Relaxed structures: CuAg3Si2Se6

Hydrostatic pressure was applied to CuAg3Si2Se6. The atoms and the lattice relaxed at each pressure.

CuAg3Si2Se6 (P1), relaxed in LDA (CP2K):
12
Lattice="5.9073 -3.469 0.023 5.9201 3.4912 -0.0109 0.0068 -0.0326 6.5499" pbc="T T T"
Se 5.892 0.999 2.179
Se 4.029 -2.179 2.339
Se 7.796 -2.187 2.526
Si 5.891 -1.161 3.042
Ag 9.974 -1.025 3.341
Ag 7.781 2.348 3.312
Se 5.773 -1.084 5.461
Se 7.903 2.062 5.834
Se 4.097 2.299 5.85
Si 5.937 1.093 6.347
Cu 4.077 -2.377 6.539
Ag 7.776 -2.388 6.504

CuAg3Si2Se6 (P1), at 0.5 GPa, relaxed in HSE06 (our DFT code):
12
Lattice="6.0476 -3.563 0.0353 6.06 3.5847 -0.0148 0.0117 -0.0487 6.5881" pbc="T T T"
Se 6.029 0.983 2.188
Se 4.163 -2.189 2.401
Se 7.927 -2.192 2.553
Si 6.027 -1.167 3.068
Ag 1.892 -1.111 3.336
Ag 10.194 -1.022 3.356
Se 5.91 -1.075 5.48
Se 8.057 2.016 5.888
Se 4.259 2.29 5.908
Si 6.086 1.082 6.396
Ag 1.923 1.032 6.46
Cu 4.213 -2.498 6.594

CuAg3Si2Se6 (P1), at 0.5 GPa, relaxed in PBEsol (our DFT code):
12
Lattice="5.9264 -3.4943 0.0311 5.9386 3.5157 -0.0115 0.0108 -0.0406 6.567" pbc="T T T"
Se 5.909 0.988 2.182
Se 4.035 -2.191 2.354
Se 7.828 -2.198 2.538
Si 5.911 -1.178 3.048
Ag 7.778 2.382 3.329
Ag 10.029 -1.02 3.367
Se 5.791 -1.09 5.473
Se 7.94 2.052 5.856
Se 4.117 2.305 5.876
Si 5.962 1.091 6.364
Ag 7.787 -2.429 6.514
Cu 4.117 -2.408 6.566

CuAg3Si2Se6 (P1), at 0.5 GPa, relaxed in r2SCAN (our DFT code):
12
Lattice="5.995 -3.5503 0.0586 6.0045 3.5671 -0.0191 0.022 -0.074 6.5878" pbc="T T T"
Se 5.983 0.975 2.203
Se 4.103 -2.196 2.397
Se 7.885 -2.191 2.545
Si 5.975 -1.186 3.073
Ag 1.858 -1.073 3.374
Ag 10.132 -1.011 3.4
Se 5.849 -1.125 5.499
Se 8.024 1.959 5.889
Se 4.22 2.271 5.914
Ag 1.905 0.982 6.426
Si 6.04 1.042 6.41
Cu 4.197 -2.513 6.615

CuAg3Si2Se6 (P1), at 0.5 GPa, relaxed in LDA (CP2K):
12
Lattice="5.8855 -3.4619 0.0257 5.899 3.4854 -0.0121 0.0077 -0.0363 6.5363" pbc="T T T"
Se 5.872 0.994 2.173
Se 4.01 -2.174 2.335
Se 7.778 -2.181 2.523
Si 5.872 -1.161 3.035
Ag 9.949 -1.016 3.342
Ag 7.745 2.35 3.306
Se 5.752 -1.086 5.448
Se 7.879 2.053 5.821
Se 4.077 2.289 5.84
Si 5.915 1.086 6.333
Cu 4.067 -2.379 6.527
Ag 7.739 -2.391 6.494

CuAg3Si2Se6 (P1), at 1 GPa, relaxed in HSE06 (our DFT code):
12
Lattice="6.0218 -3.5541 0.0393 6.0346 3.5766 -0.0155 0.0136 -0.0532 6.5707" pbc="T T T"
Se 6.005 0.981 2.185
Se 4.14 -2.184 2.397
Se 7.902 -2.186 2.545
Si 6.003 -1.167 3.061
Ag 1.878 -1.1 3.332
Ag 10.16 -1.014 3.355
Se 5.885 -1.079 5.468
Se 8.03 2.005 5.872
Se 4.237 2.279 5.895
Ag 1.91 1.019 6.437
Si 6.062 1.073 6.381
Cu 4.201 -2.5 6.579

CuAg3Si2Se6 (P1), at 1 GPa, relaxed in PBEsol (our DFT code):
12
Lattice="5.9007 -3.4876 0.0339 5.9134 3.5098 -0.0127 0.0117 -0.0443 6.5523" pbc="T T T"
Se 5.885 0.982 2.174
Se 4.012 -2.187 2.35
Se 7.807 -2.192 2.535
Si 5.888 -1.179 3.04
Ag 7.735 2.385 3.323
Ag 10.002 -1.01 3.368
Se 5.764 -1.091 5.458
Se 7.911 2.043 5.842
Se 4.091 2.295 5.866
Si 5.936 1.085 6.348
Ag 7.742 -2.434 6.504
Cu 4.107 -2.412 6.553

CuAg3Si2Se6 (P1), at 1 GPa, relaxed in r2SCAN (our DFT code):
12
Lattice="5.9701 -3.546 0.0695 5.978 3.5602 -0.0225 0.0262 -0.0874 6.5661" pbc="T T T"
Se 5.963 0.97 2.203
Se 4.076 -2.192 2.4
Se 7.86 -2.185 2.53
Si 5.95 -1.189 3.068
Ag 1.843 -1.045 3.38
Ag 10.098 -1.006 3.401
Se 5.827 -1.142 5.487
Se 8 1.926 5.871
Se 4.201 2.245 5.895
Ag 1.895 0.95 6.382
Si 6.018 1.019 6.395
Cu 4.193 -2.534 6.605

CuAg3Si2Se6 (P1), at 1 GPa, relaxed in LDA (CP2K):
12
Lattice="5.8653 -3.4561 0.0277 5.8788 3.4796 -0.0133 0.0082 -0.0394 6.5234" pbc="T T T"
Se 5.852 0.989 2.166
Se 3.992 -2.17 2.332
Se 7.759 -2.176 2.519
Si 5.853 -1.161 3.028
Ag 9.925 -1.009 3.34
Ag 7.712 2.352 3.302
Se 5.731 -1.087 5.434
Se 7.855 2.045 5.809
Se 4.058 2.279 5.83
Si 5.895 1.08 6.319
Cu 4.058 -2.382 6.517
Ag 7.705 -2.395 6.483

CuAg3Si2Se6 (P1), at 1.5 GPa, relaxed in HSE06 (our DFT code):
12
Lattice="5.9978 -3.5461 0.0432 6.0103 3.5683 -0.0159 0.0159 -0.0582 6.5539" pbc="T T T"
Se 5.982 0.978 2.182
Se 4.117 -2.179 2.393
Se 7.878 -2.181 2.536
Si 5.98 -1.167 3.055
Ag 1.863 -1.09 3.329
Ag 10.125 -1.008 3.354
Se 5.864 -1.084 5.456
Se 8.007 1.99 5.858
Se 4.218 2.267 5.882
Ag 1.9 1.005 6.413
Si 6.041 1.064 6.367
Cu 4.194 -2.504 6.566

CuAg3Si2Se6 (P1), at 1.5 GPa, relaxed in PBEsol (our DFT code):
12
Lattice="5.8736 -3.4826 0.037 5.8867 3.5057 -0.0143 0.0125 -0.0487 6.5389" pbc="T T T"
Se 5.859 0.975 2.166
Se 3.988 -2.184 2.346
Se 7.785 -2.186 2.533
Si 5.864 -1.181 3.032
Ag 7.689 2.391 3.318
Ag 9.976 -0.998 3.371
Se 5.736 -1.092 5.443
Se 7.88 2.036 5.828
Se 4.064 2.284 5.857
Si 5.908 1.078 6.332
Cu 4.094 -2.419 6.542
Ag 7.694 -2.443 6.497

CuAg3Si2Se6 (P1), at 1.5 GPa, relaxed in r2SCAN (our DFT code):
12
Lattice="5.9697 -3.5576 0.1253 5.9606 3.5435 -0.0378 0.049 -0.1544 6.5019" pbc="T T T"
Cu 4.198 -2.492 0.118
Se 5.995 0.963 2.241
Se 7.823 -2.188 2.443
Se 4.03 -2.187 2.455
Si 5.929 -1.21 3.072
Ag 10.048 -1.048 3.377
Ag 1.856 -0.883 3.486
Se 5.847 -1.253 5.483
Se 8.029 1.737 5.831
Se 4.238 2.138 5.82
Ag 1.951 0.793 6.144
Si 6.028 0.902 6.379

CuAg3Si2Se6 (P1), at 1.5 GPa, relaxed in LDA (CP2K):
12
Lattice="5.8433 -3.4507 0.0298 5.8568 3.4745 -0.0145 0.009 -0.0435 6.5108" pbc="T T T"
Se 5.831 0.984 2.159
Se 3.972 -2.166 2.328
Se 7.74 -2.17 2.515
Si 5.833 -1.162 3.021
Ag 9.902 -1.001 3.34
Ag 7.674 2.356 3.298
Se 5.708 -1.089 5.421
Se 7.83 2.035 5.797
Se 4.037 2.269 5.821
Si 5.872 1.072 6.305
Cu 4.049 -2.388 6.507
Ag 7.668 -2.402 6.473
